Relaxed structures from a DFT study of Be on Zn's site in ZnSe (F-43m); neutral

They can include metastable forms, forms that only their symmetry keeps from distorting, and reference structures, such as a clean host or a free molecule. Many lattices were held, and may come from another functional.

A supercell with the defect (1 Be, 32 Se and 31 Zn atoms), relaxed in r2SCAN:
64
Lattice="0 11.3337 0 -11.3337 0 0 0 0 11.3337" pbc="T T T"
Zn -8.535 2.799 0.001
Zn -2.801 2.798 0.001
Zn -5.668 5.666 0.001
Zn -0.002 5.665 0.001
Zn -8.536 8.532 0.001
Zn -2.802 8.532 0.002
Zn -5.669 11.332 0.001
Be -0.001 11.332 0.001
Se -10.01 1.324 1.32
Se -1.321 10.013 1.32
Se -4.248 1.417 1.414
Se -7.098 4.235 1.406
Se -1.414 4.251 1.414
Se -9.917 7.085 1.414
Se -4.232 7.101 1.407
Se -7.083 9.919 1.414
Zn -5.672 2.831 2.834
Zn -0.001 2.798 2.801
Zn -8.503 5.661 2.834
Zn -2.834 5.669 2.834
Zn -5.664 8.5 2.834
Zn -0.002 8.532 2.8
Zn -8.536 11.332 2.801
Zn -2.802 11.332 2.801
Se -7.099 1.409 4.232
Se -1.414 1.417 4.247
Se -9.925 4.235 4.232
Se -4.248 4.251 4.248
Se -7.083 7.086 4.248
Se -1.406 7.101 4.232
Se -9.917 9.92 4.248
Se -4.232 9.927 4.232
Zn -8.503 2.83 5.664
Zn -2.833 2.831 5.672
Zn -5.669 5.665 5.669
Zn -0.001 5.666 5.668
Zn -8.503 8.5 5.672
Zn -2.834 8.5 5.664
Zn -5.668 11.332 5.668
Zn -0.002 11.332 5.668
Se -9.917 1.417 7.082
Se -4.232 1.409 7.099
Se -1.406 4.235 7.098
Se -7.083 4.25 7.083
Se -9.925 7.101 7.099
Se -4.248 7.086 7.083
Se -7.098 9.928 7.098
Se -1.414 9.919 7.083
Zn -5.664 2.831 8.503
Zn -0.001 2.799 8.535
Zn -8.503 5.67 8.503
Zn -2.834 5.661 8.503
Zn -5.672 8.5 8.503
Zn -0.002 8.532 8.535
Zn -8.535 11.333 8.535
Zn -2.801 11.332 8.536
Se -7.083 1.417 9.917
Se -4.232 4.235 9.925
Se -9.917 4.251 9.917
Se -7.098 7.102 9.925
Se -1.414 7.086 9.917
Se -4.248 9.92 9.917
Se -1.32 1.324 10.01
Se -10.01 10.013 10.01

A supercell with the defect (1 Be, 108 Se and 107 Zn atoms), relaxed in r2SCAN:
216
Lattice="0 17.0006 0 -17.0006 0 0 0 0 17.0006" pbc="T T T"
Zn -11.333 0 0
Zn -5.668 0 0
Be 0.001 0.001 -0.001
Zn -14.207 2.793 0
Zn -8.5 2.832 0
Zn -2.794 2.793 0.001
Zn -11.35 5.65 0.002
Zn 0 5.668 0
Zn -14.169 8.5 0
Zn -8.5 8.5 0
Zn -2.832 8.5 0
Zn 0 11.333 0
Zn -5.65 11.35 0.002
Zn -14.207 14.207 0.001
Zn -8.5 14.169 0
Zn -2.793 14.207 0
Se -15.682 1.318 1.319
Se -1.317 15.683 1.317
Se -9.917 1.417 1.416
Se -4.247 1.414 1.414
Se -12.777 4.223 1.408
Se -7.081 4.248 1.415
Se -1.414 4.247 1.414
Se -15.584 7.083 1.416
Se -9.924 7.077 1.411
Se -4.248 7.081 1.415
Se -12.753 9.92 1.415
Se -7.076 9.924 1.411
Se -1.417 9.918 1.416
Se -15.587 12.753 1.414
Se -9.919 12.753 1.415
Se -4.223 12.778 1.408
Se -12.753 15.587 1.414
Se -7.083 15.584 1.416
Zn -14.207 -0.001 2.794
Zn -8.5 0 2.832
Zn -2.793 0 2.794
Zn -11.343 2.83 2.83
Zn -5.664 2.832 2.832
Zn -0.001 2.793 2.794
Zn -14.171 5.658 2.83
Zn -8.502 5.666 2.83
Zn -2.832 5.664 2.832
Zn -11.335 8.499 2.83
Zn -5.666 8.502 2.83
Zn 0 8.5 2.832
Zn -14.169 11.337 2.832
Zn -8.499 11.335 2.83
Zn -2.83 11.343 2.83
Zn -11.337 14.169 2.832
Zn -5.658 14.171 2.83
Zn 0 14.207 2.794
Se -12.777 1.408 4.223
Se -7.081 1.415 4.248
Se -1.414 1.414 4.248
Se -15.592 4.223 4.223
Se -9.921 4.246 4.246
Se -4.249 4.249 4.249
Se -12.755 7.08 4.245
Se -7.084 7.084 4.247
Se -1.415 7.081 4.248
Se -15.585 9.92 4.247
Se -9.917 9.917 4.247
Se -4.246 9.921 4.245
Se -12.751 12.751 4.249
Se -7.079 12.755 4.245
Se -1.408 12.777 4.223
Se -15.587 15.587 4.248
Se -9.919 15.585 4.247
Se -4.223 15.593 4.223
Zn -11.35 0.002 5.65
Zn 0 0 5.668
Zn -14.171 2.83 5.658
Zn -8.502 2.83 5.666
Zn -2.832 2.832 5.664
Zn 0.002 5.65 5.65
Zn -11.336 5.664 5.665
Zn -5.667 5.667 5.667
Zn -14.171 8.499 5.666
Zn -8.5 8.5 5.666
Zn -2.83 8.502 5.666
Zn -11.334 11.334 5.667
Zn -5.665 11.336 5.665
Zn -0.002 11.35 5.65
Zn -14.169 14.169 5.664
Zn -8.499 14.171 5.666
Zn -2.83 14.171 5.658
Zn -5.65 16.999 5.65
Se -15.584 1.417 7.083
Se -9.924 1.411 7.076
Se -4.248 1.415 7.081
Se -12.755 4.246 7.079
Se -7.083 4.248 7.083
Se -1.415 4.248 7.081
Se -15.589 7.077 7.076
Se -9.918 7.082 7.082
Se -4.247 7.084 7.084
Se -12.753 9.917 7.083
Se -7.082 9.918 7.082
Se -1.411 9.924 7.076
Se -15.585 12.753 7.081
Se -9.917 12.753 7.083
Se -4.246 12.755 7.079
Se -12.753 15.585 7.081
Se -7.076 15.59 7.076
Se -1.417 15.584 7.083
Zn -14.169 0 8.5
Zn -8.5 0 8.5
Zn -2.832 0 8.5
Zn -11.335 2.83 8.499
Zn -5.666 2.83 8.502
Zn 0 2.832 8.5
Zn -14.171 5.666 8.499
Zn -8.5 5.666 8.5
Zn -2.83 5.666 8.502
Zn -11.335 8.5 8.5
Zn -5.666 8.5 8.5
Zn 0 8.5 8.5
Zn -14.171 11.334 8.502
Zn -8.5 11.335 8.5
Zn -2.83 11.334 8.499
Zn -11.335 14.171 8.502
Zn -5.666 14.171 8.499
Zn 0 14.168 8.5
Se -12.753 1.415 9.919
Se -7.077 1.411 9.924
Se -1.417 1.417 9.917
Se -15.585 4.248 9.919
Se -9.917 4.248 9.917
Se -4.246 4.246 9.921
Se -12.753 7.084 9.917
Se -7.082 7.082 9.918
Se -1.411 7.077 9.924
Se -15.589 9.924 9.924
Se -9.918 9.918 9.918
Se -4.247 9.917 9.917
Se -12.755 12.755 9.921
Se -7.083 12.753 9.917
Se -1.415 12.753 9.919
Se -15.584 15.584 9.917
Se -9.924 15.589 9.924
Se -4.248 15.585 9.919
Zn 0 0 11.332
Zn -14.169 2.832 11.337
Zn -8.499 2.83 11.335
Zn -2.83 2.83 11.343
Zn -11.334 5.667 11.334
Zn -5.665 5.664 11.336
Zn -14.171 8.502 11.335
Zn -8.5 8.5 11.335
Zn -2.83 8.498 11.335
Zn -11.336 11.336 11.336
Zn -5.667 11.334 11.334
Zn -14.171 14.171 11.343
Zn -8.502 14.171 11.335
Zn -2.832 14.169 11.337
Zn -5.65 0.002 11.351
Zn -0.002 5.65 11.351
Zn 0.002 11.35 11.351
Zn -11.35 16.999 11.351
Se -15.586 1.414 12.753
Se -9.919 1.416 12.753
Se -4.223 1.408 12.777
Se -12.751 4.25 12.751
Se -7.079 4.246 12.755
Se -1.408 4.223 12.777
Se -15.585 7.081 12.753
Se -9.917 7.084 12.753
Se -4.246 7.08 12.755
Se -12.755 9.921 12.755
Se -7.083 9.917 12.753
Se -1.415 9.92 12.753
Se -15.592 12.777 12.777
Se -9.921 12.755 12.755
Se -4.249 12.751 12.751
Se -12.777 15.592 12.777
Se -7.081 15.585 12.753
Se -1.414 15.587 12.753
Zn -14.207 0 14.206
Zn -8.5 0 14.169
Zn -2.794 -0.001 14.207
Zn -11.337 2.832 14.169
Zn -5.658 2.83 14.171
Zn 0.001 2.794 14.207
Zn -14.169 5.664 14.169
Zn -8.499 5.666 14.171
Zn -2.83 5.658 14.171
Zn -11.335 8.502 14.171
Zn -5.666 8.499 14.171
Zn 0 8.5 14.169
Zn -14.171 11.343 14.171
Zn -8.502 11.335 14.171
Zn -2.832 11.337 14.169
Zn -11.343 14.171 14.171
Zn -5.664 14.169 14.169
Zn -0.001 14.206 14.206
Se -12.753 1.414 15.586
Se -7.083 1.417 15.584
Se -15.587 4.247 15.587
Se -9.919 4.248 15.585
Se -4.223 4.223 15.593
Se -12.753 7.081 15.585
Se -7.076 7.076 15.589
Se -1.417 7.083 15.584
Se -15.584 9.918 15.584
Se -9.924 9.924 15.589
Se -4.248 9.92 15.585
Se -12.777 12.777 15.592
Se -7.081 12.753 15.585
Se -1.414 12.753 15.587
Se -9.917 15.584 15.584
Se -4.247 15.587 15.587
Se -1.318 1.318 15.682
Se -15.682 15.682 15.682
Zn -5.65 5.65 16.999
Zn -11.35 11.35 16.999

A supercell with the defect (1 Be, 32 Se and 31 Zn atoms), relaxed in HSE06 with r2SCAN's correction to the forces for the k-mesh:
64
Lattice="0 11.401 0 -11.401 0 0 0 0 11.401" pbc="T T T"
Zn -8.588 2.813 0.001
Zn -2.815 2.811 0.001
Zn -5.701 5.7 0.001
Zn -0.002 5.698 0.001
Zn -8.59 8.586 0.001
Zn -2.815 8.586 0.001
Zn -5.703 11.399 0.001
Be -0.002 11.399 0.002
Se -10.079 1.323 1.319
Se -1.32 10.081 1.32
Se -4.274 1.424 1.422
Se -7.142 4.259 1.414
Se -1.423 4.274 1.422
Se -9.977 7.128 1.422
Se -4.256 7.145 1.414
Se -7.127 9.978 1.422
Zn -5.706 2.848 2.849
Zn -0.002 2.811 2.814
Zn -8.553 5.695 2.849
Zn -2.849 5.704 2.85
Zn -5.697 8.552 2.849
Zn -0.001 8.586 2.814
Zn -8.59 11.4 2.814
Zn -2.815 11.4 2.814
Se -7.142 1.416 4.256
Se -1.423 1.424 4.273
Se -9.985 4.259 4.256
Se -4.273 4.276 4.273
Se -7.125 7.128 4.273
Se -1.414 7.145 4.256
Se -9.977 9.979 4.273
Se -4.256 9.987 4.256
Zn -5.702 -0.001 5.702
Zn -8.554 2.847 5.697
Zn -2.849 2.848 5.706
Zn -5.702 5.699 5.702
Zn -0.001 5.699 5.702
Zn -8.553 8.552 5.706
Zn -2.849 8.551 5.697
Zn -0.002 11.399 5.701
Se -9.977 1.424 7.125
Se -4.256 1.416 7.142
Se -7.126 4.275 7.126
Se -1.413 4.259 7.142
Se -9.985 7.145 7.142
Se -4.273 7.128 7.125
Se -7.142 9.988 7.142
Se -1.423 9.979 7.126
Zn -8.589 -0.001 8.588
Zn -5.697 2.847 8.553
Zn -0.001 2.812 8.589
Zn -8.554 5.704 8.554
Zn -2.849 5.695 8.553
Zn -5.706 8.552 8.553
Zn -0.002 8.586 8.589
Zn -2.815 11.399 8.59
Se -7.126 1.425 9.976
Se -9.976 4.275 9.976
Se -4.256 4.259 9.985
Se -7.142 7.145 9.985
Se -1.422 7.128 9.977
Se -4.273 9.979 9.977
Se -1.319 1.322 10.079
Se -10.079 10.082 10.079

A supercell with the defect (1 Be, 32 Se and 31 Zn atoms), relaxed in PBEsol with r2SCAN's correction to the forces for the k-mesh:
64
Lattice="0 11.2805 0 -11.2805 0 0 0 0 11.2805" pbc="T T T"
Be -11.279 0.001 -0.001
Zn -8.495 2.786 0.003
Zn -2.788 2.783 0.001
Zn -5.641 5.64 0.001
Zn -0.002 5.638 0.001
Zn -8.497 8.492 0.001
Zn -2.787 8.494 0.003
Zn -5.644 11.279 0.001
Se -9.965 1.316 1.312
Se -1.31 9.971 1.31
Se -4.229 1.409 1.408
Se -7.064 4.216 1.399
Se -1.408 4.23 1.408
Se -9.871 7.052 1.407
Se -4.212 7.069 1.399
Se -7.051 9.873 1.408
Zn -8.497 -0.001 2.788
Zn -5.646 2.818 2.82
Zn -0.001 2.784 2.788
Zn -8.463 5.634 2.82
Zn -2.82 5.643 2.82
Zn -5.637 8.46 2.82
Zn -0.004 8.494 2.786
Zn -2.787 11.277 2.786
Se -7.066 1.402 4.212
Se -1.408 1.41 4.228
Se -9.879 4.215 4.212
Se -4.228 4.231 4.228
Se -7.05 7.053 4.228
Se -1.399 7.069 4.212
Se -9.871 9.872 4.228
Se -4.212 9.882 4.212
Zn -5.641 -0.001 5.641
Zn -8.463 2.817 5.637
Zn -2.82 2.818 5.646
Zn -5.642 5.638 5.642
Zn -0.001 5.639 5.641
Zn -8.463 8.461 5.646
Zn -2.82 8.46 5.637
Zn -0.002 11.278 5.642
Se -9.871 1.41 7.05
Se -4.228 7.052 7.05
Se -4.212 1.402 7.066
Se -7.05 4.23 7.05
Se -1.399 4.216 7.065
Se -9.878 7.069 7.066
Se -7.065 9.882 7.065
Se -1.408 9.873 7.05
Zn -2.788 -0.001 8.497
Zn -5.637 2.817 8.463
Zn -0.003 2.785 8.495
Zn -8.463 5.644 8.463
Zn -2.82 5.634 8.463
Zn -5.646 8.46 8.463
Zn -0.001 8.493 8.497
Zn -8.496 11.278 8.495
Se -7.05 1.411 9.87
Se -9.87 4.23 9.87
Se -4.212 4.215 9.879
Se -7.066 7.069 9.879
Se -1.408 7.052 9.871
Se -4.229 9.873 9.871
Se -1.313 1.315 9.965
Se -9.965 9.968 9.965
